Relaxed structures: ScGaAl2O6

In ScGaAl2O6, a fraction x of the Al atoms was replaced by In. Every composition used one cell of 10 atoms with 2 of these sites, and the atoms and the lattice relaxed.

ScGaAlInO6 (R3), relaxed in PBE (VASP):
{"group": "R3", "cell": {"a": 5.17, "c": 15.365}, "sites": [["Al", "3a", 0, 0, 0.3145], ["Ga", "3a", 0, 0, 0.9941], ["In", "3a", 0, 0, 0.5034], ["O", "9b", 0.013, 0.6726, 0.2638], ["O", "9b", 0.0534, 0.3547, 0.0663], ["Sc", "3a", 0, 0, 0.6976]]}

ScGaIn2O6 (R3), relaxed in PBE (VASP):
{"group": "R3", "cell": {"a": 5.39, "c": 15.185}, "sites": [["Ga", "3a", 0, 0, 0.9977], ["In", "3a", 0, 0, 0.5019], ["In", "3a", 0, 0, 0.7051], ["O", "9b", 0.0058, 0.3689, 0.2616], ["O", "9b", 0.0534, 0.7087, 0.0702], ["Sc", "3a", 0, 0, 0.2998]]}
